Crystal record: SrPt2SiGe (I4mm)

SrPt2SiGe was modelled from SrRh2SiGe (I4mm) by rearranging the Si and Ge atoms into a pattern of space group Cm, then relaxing it anew from a structure of space group I4mm, then replacing Rh by Pt.

How was it computed?
The geometry is from PBEsol (our DFT code, 420 eV cutoff) under symmetry constraints. Values from the hybrid HSE06 (our DFT code), the machine-learned potential MACE-MPA-0 and r2SCAN (GPAW) follow a separate relaxation.

Computing times, on virtual CPUs of a shared AMD EPYC server
Method | k-points | One run
PBEsol (our DFT code) | 9×9×9 | 38 s on 1 CPU
r2SCAN (GPAW) | 9×9×9 | not given
HSE06 (our DFT code) | 7×7×7 | 55 s on 4 CPUs
MACE-MPA-0 | n/a | under 1 s on 1 CPU
One run is the wall time to compute the 5-atom cell from scratch, at fixed geometry with those k-points, plus any analysis of its bands, orbitals and charges, which differs between methods.

A machine-learned potential finds that this structure, once disturbed, distorts and gains at least 28 meV per atom. PBEsol: This metal's shear constants change too much with the k-mesh or smearing to give. HSE06 tends to make a metal's bands too wide and its moments too large, so a GGA is often nearer to measurement. The density of states is a broadened average over interpolated bands, and can be 20% or more from the value at the Fermi level itself.

Where are the atoms?
The crystal is tetragonal (I4mm). Its primitive cell in extended XYZ format, in Å:
5
Lattice="-4.3093 0 0 0 4.3093 0 2.1546 -2.1546 -5.0782" pbc="T T T"
Si 0 0 -3.721
Ge -2.155 2.155 -1.257
Sr 0 0 -0.009
Pt -2.155 0 -2.595
Pt 0 2.155 -2.595

What does the calculation predict?
Property | PBEsol | HSE06 | MACE-MPA-0 | r2SCAN
Formation energy (eV/atom) | −0.830 | −0.869 | −0.809 | −0.852
Volume per atom (Å³) | 18.86 | 19.24 | 19.52 | 19.40
Bulk modulus (GPa) | 96 | 95 | 75 | n/a
Density of states at E_F (states/eV per atom) | 0.52 | 0.41 | n/a | 0.48
Highest phonon at Γ (cm⁻¹) | 309 | 309 | 264 | n/a

It has no band gap in PBEsol. It has none in HSE06 either.

What is known of its stability?
At 0 K, PBEsol finds no imaginary vibration at the zone centre, though MACE-MPA-0 finds a vibration that is very soft or unstable.